Relaxed structures: KAg2PCl6

Biaxial strain was applied to KAg2PCl6 in the (0001) plane. Positive strain is tensile. Indices refer to the conventional cell of the ordered crystal (R3). The atoms and the rest of the lattice relaxed, so that the only stress is the imposed one.

KAg2PCl6 (R3), relaxed in HSE06 (VASP):
{"group": "R3", "cell": {"a": 7.332, "c": 20.463}, "sites": [["Ag", "3a", 0, 0, 0.2228], ["Ag", "3a", 0, 0, 0.8333], ["Cl", "9b", 0.0004, 0.3186, 0.8867], ["Cl", "9b", 0.0319, 0.7711, 0.406], ["K", "3a", 0, 0, 0.992], ["P", "3a", 0, 0, 0.458]]}

KAg2PCl6 (R3), relaxed in r2SCAN (VASP):
{"group": "R3", "cell": {"a": 7.116, "c": 18.959}, "sites": [["Ag", "3a", 0, 0, 0.2314], ["Ag", "3a", 0, 0, 0.8249], ["Cl", "9b", 0.0157, 0.3345, 0.5562], ["Cl", "9b", 0.0512, 0.7719, 0.3996], ["K", "3a", 0, 0, 0.0013], ["P", "3a", 0, 0, 0.4591]]}

KAg2PCl6 (R3), +1% biaxial strain in the (0001) plane, relaxed in HSE06 (VASP):
{"group": "R3", "cell": {"a": 7.405, "c": 20.184}, "sites": [["Ag", "3a", 0, 0, 0.2231], ["Ag", "3a", 0, 0, 0.8336], ["Cl", "9b", 0.006, 0.3192, 0.8866], ["Cl", "9b", 0.031, 0.7732, 0.4053], ["K", "3a", 0, 0, 0.9938], ["P", "3a", 0, 0, 0.4579]]}

KAg2PCl6 (R3), +1% biaxial strain in the (0001) plane, relaxed in PBEsol (VASP):
{"group": "R3", "cell": {"a": 6.928, "c": 19.506}, "sites": [["Ag", "3a", 0, 0, 0.1796], ["Ag", "3a", 0, 0, 0.7765], ["Cl", "9b", 0.0219, 0.3404, 0.1136], ["Cl", "9b", 0.0908, 0.7099, 0.2605], ["K", "3a", 0, 0, 0.0046], ["P", "3a", 0, 0, 0.5329]]}

KAg2PCl6 (R3), +1% biaxial strain in the (0001) plane, relaxed in r2SCAN (VASP):
{"group": "R3", "cell": {"a": 7.191, "c": 18.678}, "sites": [["Ag", "3a", 0, 0, 0.2317], ["Ag", "3a", 0, 0, 0.8252], ["Cl", "9b", 0.0149, 0.3394, 0.5558], ["Cl", "9b", 0.0478, 0.7728, 0.3992], ["K", "3a", 0, 0, 0.0033], ["P", "3a", 0, 0, 0.4592]]}

KAg2PCl6 (R3), +2% biaxial strain in the (0001) plane, relaxed in HSE06 (VASP):
{"group": "R3", "cell": {"a": 7.478, "c": 19.938}, "sites": [["Ag", "3a", 0, 0, 0.2232], ["Ag", "3a", 0, 0, 0.8338], ["Cl", "9b", 0.0117, 0.3197, 0.8863], ["Cl", "9b", 0.0296, 0.775, 0.4049], ["K", "3a", 0, 0, 0.9955], ["P", "3a", 0, 0, 0.4579]]}

KAg2PCl6 (R3), +2% biaxial strain in the (0001) plane, relaxed in PBEsol (VASP):
{"group": "R3", "cell": {"a": 6.996, "c": 19.091}, "sites": [["Ag", "3a", 0, 0, 0.1786], ["Ag", "3a", 0, 0, 0.7739], ["Cl", "9b", 0.0171, 0.3368, 0.1134], ["Cl", "9b", 0.0962, 0.713, 0.2624], ["K", "3a", 0, 0, 0.0018], ["P", "3a", 0, 0, 0.534]]}

KAg2PCl6 (R3), +2% biaxial strain in the (0001) plane, relaxed in r2SCAN (VASP):
{"group": "R3", "cell": {"a": 7.262, "c": 18.449}, "sites": [["Ag", "3a", 0, 0, 0.1745], ["Ag", "3a", 0, 0, 0.7682], ["Cl", "9b", 0.0035, 0.3224, 0.1113], ["Cl", "9b", 0.1072, 0.7116, 0.2678], ["K", "3a", 0, 0, 0.9949], ["P", "3a", 0, 0, 0.5408]]}

KAg2PCl6 (R3), +3% biaxial strain in the (0001) plane, relaxed in HSE06 (VASP):
{"group": "R3", "cell": {"a": 7.552, "c": 19.637}, "sites": [["Ag", "3a", 0, 0, 0.2237], ["Ag", "3a", 0, 0, 0.834], ["Cl", "9b", 0.013, 0.3638, 0.5528], ["Cl", "9b", 0.0294, 0.7773, 0.4042], ["K", "3a", 0, 0, 0.9977], ["P", "3a", 0, 0, 0.4577]]}

KAg2PCl6 (R3), +3% biaxial strain in the (0001) plane, relaxed in PBEsol (VASP):
{"group": "R3", "cell": {"a": 7.065, "c": 18.764}, "sites": [["Ag", "3a", 0, 0, 0.1774], ["Ag", "3a", 0, 0, 0.7724], ["Cl", "9b", 0.0005, 0.346, 0.7802], ["Cl", "9b", 0.0997, 0.7131, 0.2638], ["K", "3a", 0, 0, 0.9993], ["P", "3a", 0, 0, 0.5347]]}

KAg2PCl6 (R3), +3% biaxial strain in the (0001) plane, relaxed in r2SCAN (VASP):
{"group": "R3", "cell": {"a": 7.333, "c": 18.216}, "sites": [["Ag", "3a", 0, 0, 0.1741], ["Ag", "3a", 0, 0, 0.7681], ["Cl", "9b", 0.0158, 0.3471, 0.7785], ["Cl", "9b", 0.1083, 0.7089, 0.2681], ["K", "3a", 0, 0, 0.9929], ["P", "3a", 0, 0, 0.5409]]}

KAg2PCl6 (R3), +3% biaxial strain in the (0001) plane, other dimensions held, relaxed in HSE06 (VASP):
{"group": "R3", "cell": {"a": 7.552, "c": 20.449}, "sites": [["Ag", "3a", 0, 0, 0.2211], ["Ag", "3a", 0, 0, 0.835], ["Cl", "9b", 0.0135, 0.364, 0.552], ["Cl", "9b", 0.0249, 0.7744, 0.4072], ["K", "3a", 0, 0, 0.992], ["P", "3a", 0, 0, 0.4582]]}

KAg2PCl6 (R3), +3% biaxial strain in the (0001) plane, other dimensions held, relaxed in PBEsol (VASP):
{"group": "R3", "cell": {"a": 7.065, "c": 19.854}, "sites": [["Ag", "3a", 0, 0, 0.1755], ["Ag", "3a", 0, 0, 0.7802], ["Cl", "9b", 0.0014, 0.3469, 0.7822], ["Cl", "9b", 0.0919, 0.702, 0.2578], ["K", "3a", 0, 0, 0.0066], ["P", "3a", 0, 0, 0.5332]]}

KAg2PCl6 (R3), +3% biaxial strain in the (0001) plane, other dimensions held, relaxed in r2SCAN (VASP):
{"group": "R3", "cell": {"a": 7.333, "c": 18.937}, "sites": [["Ag", "3a", 0, 0, 0.1715], ["Ag", "3a", 0, 0, 0.7711], ["Cl", "9b", 0.0153, 0.3471, 0.7789], ["Cl", "9b", 0.1075, 0.7081, 0.2657], ["K", "3a", 0, 0, 0.9979], ["P", "3a", 0, 0, 0.5414]]}
